Relaxed structures: Nb3WCN3

Films of Nb3WCN3 with (11-20) faces were cut to different thicknesses. Each has the bulk's composition, and bare surfaces. The in-plane lattice was held at the bulk's, and all atoms relaxed.

Nb3WCN3 (P3m1), relaxed in PBEsol:
{"group": "P3m1", "cell": {"a": 2.926, "c": 11.418}, "sites": [["C", "1b", "1/3", "2/3", 0.9925], ["N", "1b", "1/3", "2/3", 0.2519], ["N", "1b", "1/3", "2/3", 0.5015], ["N", "1b", "1/3", "2/3", 0.7534], ["Nb", "1c", "2/3", "1/3", 0.1243], ["Nb", "1c", "2/3", "1/3", 0.3754], ["Nb", "1c", "2/3", "1/3", 0.6258], ["W", "1c", "2/3", "1/3", 0.8753]]}

Nb3WCN3 (P3m1), relaxed in r2SCAN+D3(BJ)-ATM:
{"group": "P3m1", "cell": {"a": 2.937, "c": 11.475}, "sites": [["C", "1b", "1/3", "2/3", 0.9916], ["N", "1b", "1/3", "2/3", 0.2521], ["N", "1b", "1/3", "2/3", 0.5019], ["N", "1b", "1/3", "2/3", 0.7537], ["Nb", "1c", "2/3", "1/3", 0.124], ["Nb", "1c", "2/3", "1/3", 0.3754], ["Nb", "1c", "2/3", "1/3", 0.6259], ["W", "1c", "2/3", "1/3", 0.8755]]}

The (11-20) surface of Nb3WCN3 (P3m1), 4.4 Å film, relaxed in r2SCAN:
24
Lattice="11.4954 0 0 0 5.097 0 0 0 15.9264" pbc="T T F"
Nb 10.103 4.397 6.535
N 2.852 0.731 6.649
N 5.735 0.72 6.614
N 8.593 0.741 6.622
C 0.085 0.793 6.625
Nb 4.277 4.34 6.557
W 1.435 4.373 6.648
Nb 7.178 4.355 6.576
Nb 4.312 1.644 7.963
Nb 7.17 1.678 7.963
Nb 10.053 1.676 7.963
W 1.413 1.769 7.963
N 2.911 3.343 7.963
C 0.018 3.418 7.963
N 5.717 3.355 7.963
N 8.593 3.38 7.963
N 2.852 0.731 9.277
N 5.735 0.72 9.313
N 8.593 0.741 9.305
C 0.085 0.793 9.301
W 1.435 4.373 9.278
Nb 4.277 4.34 9.369
Nb 7.178 4.355 9.35
Nb 10.103 4.397 9.391

The (11-20) surface of Nb3WCN3 (P3m1), 4.4 Å film, relaxed in PBEsol:
24
Lattice="11.4177 0 0 0 5.0688 0 0 0 15.9264" pbc="T T F"
N 5.699 0.72 6.627
N 8.536 0.73 6.638
C 0.075 0.78 6.639
Nb 4.257 4.317 6.571
Nb 7.128 4.325 6.587
Nb 10.022 4.358 6.551
N 2.831 0.731 6.659
W 1.43 4.345 6.652
Nb 4.285 1.652 7.963
Nb 7.123 1.674 7.963
Nb 9.981 1.673 7.963
W 1.414 1.754 7.963
N 2.885 3.337 7.963
C 0.02 3.401 7.963
N 5.68 3.351 7.963
N 8.541 3.37 7.963
N 2.831 0.731 9.268
N 5.699 0.72 9.299
N 8.536 0.73 9.289
C 0.075 0.78 9.288
W 1.43 4.345 9.274
Nb 7.128 4.325 9.34
Nb 4.257 4.317 9.356
Nb 10.022 4.358 9.376

The (11-20) surface of Nb3WCN3 (P3m1), 4.4 Å film, relaxed in r2SCAN+D3(BJ)-ATM:
24
Lattice="11.4754 0 0 0 5.0867 0 0 0 15.9264" pbc="T T F"
Nb 10.085 4.386 6.534
N 2.848 0.732 6.648
N 5.725 0.721 6.613
N 8.578 0.742 6.621
C 0.083 0.793 6.623
Nb 4.27 4.329 6.557
Nb 7.165 4.344 6.575
W 1.432 4.364 6.647
Nb 4.305 1.641 7.963
Nb 7.157 1.674 7.963
Nb 10.036 1.673 7.963
W 1.412 1.764 7.963
N 2.904 3.337 7.963
N 5.708 3.349 7.963
C 0.018 3.412 7.963
N 8.579 3.373 7.963
N 2.848 0.732 9.278
N 5.725 0.721 9.313
N 8.578 0.742 9.305
C 0.083 0.793 9.303
W 1.432 4.364 9.279
Nb 4.27 4.329 9.37
Nb 7.165 4.344 9.351
Nb 10.085 4.386 9.392

The (11-20) surface of Nb3WCN3 (P3m1), 5.9 Å film, relaxed in r2SCAN:
32
Lattice="11.4954 0 0 0 5.097 0 0 0 17.3896" pbc="T T F"
Nb 10.109 4.37 6.529
N 5.727 0.712 6.639
N 8.614 0.712 6.648
C 0.067 0.778 6.63
Nb 4.269 4.349 6.571
Nb 7.174 4.366 6.586
N 2.856 0.742 6.672
W 1.428 4.4 6.666
W 1.427 1.731 7.949
Nb 4.309 1.677 7.935
Nb 7.177 1.686 7.94
Nb 10.062 1.703 7.924
C 0.054 3.417 7.939
N 2.867 3.375 7.94
N 5.733 3.37 7.904
N 8.594 3.387 7.904
N 2.867 0.826 9.45
W 1.427 4.279 9.441
N 5.733 0.822 9.485
N 8.594 0.839 9.486
C 0.054 0.868 9.45
Nb 4.309 4.226 9.455
Nb 7.177 4.235 9.45
Nb 10.062 4.251 9.466
W 1.428 1.852 10.724
N 2.856 3.291 10.718
N 8.614 3.261 10.741
Nb 4.269 1.801 10.818
Nb 7.174 1.818 10.804
C 0.067 3.326 10.76
N 5.727 3.261 10.75
Nb 10.109 1.821 10.861

The (11-20) surface of Nb3WCN3 (P3m1), 5.9 Å film, relaxed in PBEsol:
32
Lattice="11.4177 0 0 0 5.0688 0 0 0 17.3896" pbc="T T F"
Nb 10.028 4.336 6.546
C 0.059 0.767 6.643
Nb 4.251 4.32 6.588
Nb 7.126 4.332 6.598
N 2.837 0.733 6.679
N 5.691 0.708 6.655
N 8.556 0.706 6.665
W 1.421 4.363 6.676
W 1.424 1.721 7.949
Nb 4.282 1.674 7.936
Nb 7.129 1.682 7.942
Nb 9.988 1.698 7.927
N 5.696 3.364 7.925
N 8.539 3.381 7.925
C 0.047 3.402 7.957
N 2.85 3.364 7.956
N 2.85 0.829 9.434
C 0.047 0.868 9.433
Nb 7.129 4.216 9.448
W 1.424 4.255 9.44
N 5.696 0.83 9.464
N 8.539 0.846 9.465
Nb 4.282 4.209 9.454
Nb 9.988 4.232 9.462
W 1.421 1.828 10.714
N 5.691 3.242 10.734
N 8.556 3.24 10.725
C 0.059 3.301 10.746
N 2.837 3.268 10.71
Nb 4.251 1.786 10.802
Nb 7.126 1.798 10.792
Nb 10.028 1.802 10.843

The (11-20) surface of Nb3WCN3 (P3m1), 5.9 Å film, relaxed in r2SCAN+D3(BJ)-ATM:
32
Lattice="11.4754 0 0 0 5.0867 0 0 0 17.3896" pbc="T T F"
Nb 10.091 4.358 6.53
N 5.718 0.712 6.639
N 8.598 0.713 6.648
C 0.066 0.778 6.628
Nb 4.262 4.339 6.572
Nb 7.162 4.355 6.586
N 2.852 0.743 6.671
W 1.425 4.389 6.666
W 1.425 1.727 7.949
Nb 4.302 1.674 7.936
Nb 7.164 1.683 7.941
Nb 10.044 1.699 7.925
C 0.053 3.41 7.943
N 2.862 3.368 7.943
N 5.723 3.364 7.907
N 8.58 3.381 7.907
N 2.862 0.825 9.447
C 0.053 0.867 9.447
Nb 7.164 4.226 9.449
W 1.425 4.27 9.441
N 5.723 0.821 9.483
N 8.58 0.838 9.483
Nb 4.302 4.217 9.454
Nb 10.044 4.243 9.465
W 1.425 1.845 10.723
N 2.852 3.286 10.719
N 8.598 3.256 10.741
Nb 4.262 1.795 10.818
Nb 7.162 1.811 10.804
C 0.066 3.321 10.761
N 5.718 3.256 10.751
Nb 10.091 1.815 10.86

The (11-20) surface of Nb3WCN3 (P3m1), 7.3 Å film, relaxed in r2SCAN:
40
Lattice="11.4954 0 0 0 5.097 0 0 0 18.8529" pbc="T T F"
Nb 10.105 4.364 6.519
N 5.73 0.709 6.635
N 8.608 0.708 6.64
C 0.074 0.76 6.633
Nb 4.271 4.349 6.567
Nb 7.176 4.358 6.567
N 2.851 0.734 6.676
W 1.435 4.378 6.655
Nb 4.305 1.688 7.931
Nb 7.177 1.694 7.938
Nb 10.066 1.701 7.922
C 0.06 3.405 7.941
N 5.734 3.371 7.916
N 8.594 3.384 7.911
W 1.421 1.729 7.959
N 2.858 3.38 7.966
C 0.077 0.884 9.426
N 2.85 0.871 9.426
N 5.736 0.874 9.426
N 8.593 0.877 9.426
Nb 4.308 4.247 9.426
Nb 7.178 4.244 9.426
W 1.436 4.259 9.426
Nb 10.059 4.26 9.426
W 1.421 1.729 10.894
Nb 4.305 1.688 10.922
Nb 7.177 1.694 10.915
Nb 10.066 1.701 10.931
C 0.06 3.405 10.912
N 2.858 3.38 10.887
N 5.734 3.371 10.937
N 8.594 3.384 10.942
N 2.851 0.734 12.177
N 5.73 0.709 12.218
N 8.608 0.708 12.213
C 0.074 0.76 12.22
W 1.435 4.378 12.198
Nb 4.271 4.349 12.286
Nb 7.176 4.358 12.286
Nb 10.105 4.364 12.334

The (11-20) surface of Nb3WCN3 (P3m1), 7.3 Å film, relaxed in PBEsol:
40
Lattice="11.4177 0 0 0 5.0688 0 0 0 18.8529" pbc="T T F"
Nb 10.027 4.329 6.538
C 0.067 0.751 6.647
Nb 4.249 4.318 6.585
Nb 7.127 4.322 6.584
N 2.831 0.726 6.686
N 5.693 0.703 6.657
N 8.551 0.697 6.663
W 1.429 4.342 6.666
Nb 4.277 1.682 7.937
Nb 7.129 1.687 7.943
Nb 9.994 1.693 7.927
N 5.696 3.362 7.938
N 8.54 3.373 7.931
W 1.417 1.72 7.962
C 0.053 3.391 7.96
N 2.841 3.368 7.981
C 0.069 0.882 9.426
N 2.835 0.874 9.426
N 5.698 0.876 9.426
N 8.538 0.878 9.426
W 1.43 4.238 9.426
Nb 4.281 4.232 9.426
Nb 7.129 4.227 9.426
Nb 9.987 4.243 9.426
W 1.417 1.72 10.891
Nb 4.277 1.682 10.916
Nb 7.129 1.687 10.91
Nb 9.994 1.693 10.926
C 0.053 3.391 10.893
N 2.841 3.368 10.872
N 5.696 3.362 10.915
N 8.54 3.373 10.922
N 2.831 0.726 12.167
N 5.693 0.703 12.196
N 8.551 0.697 12.19
C 0.067 0.751 12.205
W 1.429 4.342 12.187
Nb 4.249 4.318 12.268
Nb 7.127 4.322 12.269
Nb 10.027 4.329 12.315

The (11-20) surface of Nb3WCN3 (P3m1), 7.3 Å film, relaxed in r2SCAN+D3(BJ)-ATM:
40
Lattice="11.4754 0 0 0 5.0867 0 0 0 18.8529" pbc="T T F"
Nb 10.088 4.354 6.521
N 5.72 0.709 6.637
N 8.593 0.708 6.642
C 0.073 0.76 6.633
Nb 4.263 4.337 6.569
Nb 7.164 4.347 6.568
N 2.846 0.733 6.677
W 1.433 4.366 6.656
Nb 4.297 1.685 7.933
Nb 7.165 1.691 7.94
Nb 10.048 1.698 7.924
C 0.059 3.399 7.945
N 5.724 3.365 7.92
N 8.58 3.378 7.915
W 1.419 1.725 7.96
N 2.854 3.374 7.97
C 0.076 0.883 9.426
N 2.845 0.869 9.426
N 5.726 0.872 9.426
N 8.578 0.876 9.426
Nb 4.301 4.239 9.426
Nb 7.165 4.236 9.426
W 1.433 4.251 9.426
Nb 10.041 4.252 9.426
W 1.419 1.725 10.892
Nb 4.297 1.685 10.919
Nb 7.165 1.691 10.913
Nb 10.048 1.698 10.929
C 0.059 3.399 10.908
N 2.854 3.374 10.883
N 5.724 3.365 10.933
N 8.58 3.378 10.938
N 2.846 0.733 12.176
N 5.72 0.709 12.216
N 8.593 0.708 12.211
C 0.073 0.76 12.22
W 1.433 4.366 12.197
Nb 4.263 4.337 12.284
Nb 7.164 4.347 12.284
Nb 10.088 4.354 12.331
